Relaxed structures: WMoS4

Sheets with different numbers of (100) layers were taken from layered WMoS4, stacked as in the bulk. Indices refer to the conventional cell of the ordered crystal (Cm). On the hexagonal axes of the simpler crystal in which Mo and W aren't told apart, (100) is of the type {0001}. Each sheet stands free in vacuum, and its atoms and in-plane lattice relaxed.

WMoS4 (Cm), relaxed in PBE+D3(BJ) (GPAW):
{"group": "Cm", "cell": {"a": 12.154, "b": 3.154, "c": 10.929, "beta": 98.62}, "sites": [["Mo", "2a", 0.499, 0, 0.2498], ["Mo", "2a", 0.4991, 0.5, 0.4991], ["S", "2a", 0.1293, 0.5, 0.4377], ["S", "2a", 0.1295, 0, 0.1884], ["S", "2a", 0.1295, 0, 0.6881], ["S", "2a", 0.1297, 0.5, 0.9388], ["S", "2a", 0.3681, 0, 0.895], ["S", "2a", 0.3684, 0.5, 0.1449], ["S", "2a", 0.3685, 0.5, 0.6445], ["S", "2a", 0.3688, 0, 0.3944], ["W", "2a", 0.499, 0.5, 0.0006], ["W", "2a", 0.499, 0, 0.7499]]}

A sheet of WMoS4 (Cm), 1 layer, relaxed in PBE+D3(BJ) (GPAW):
12
Lattice="10.93 0 0 0 3.1558 0 0 0 16.1424" pbc="T T F"
S 1.82 0 6.495
S 7.296 0 6.503
S 4.56 1.578 6.5
S 10.021 1.578 6.499
W 3.646 0 8.072
Mo 9.113 0 8.072
W 0.906 1.578 8.072
Mo 6.388 1.578 8.072
S 1.82 0 9.649
S 7.296 0 9.641
S 4.56 1.578 9.644
S 10.021 1.578 9.645

A sheet of WMoS4 (Cm), 2 layers, relaxed in PBE+D3(BJ) (GPAW):
24
Lattice="10.9276 0 0 0 3.1551 0 0 0 22.1522" pbc="T T F"
S 1.822 0 6.478
S 7.296 0 6.488
S 4.561 1.578 6.483
S 10.02 1.578 6.483
W 3.647 0 8.055
Mo 9.113 0 8.057
W 0.908 1.578 8.055
Mo 6.389 1.578 8.057
S 1.822 0 9.627
S 7.296 0 9.623
S 4.56 1.578 9.624
S 10.022 1.578 9.626
S 0.004 0 12.527
S 5.471 0 12.53
S 2.733 1.578 12.525
S 8.205 1.578 12.531
W 1.818 0 14.099
Mo 7.299 0 14.099
W 4.558 1.578 14.1
Mo 10.023 1.578 14.097
S 0.003 0 15.67
S 5.472 0 15.671
S 2.732 1.578 15.675
S 8.207 1.578 15.667
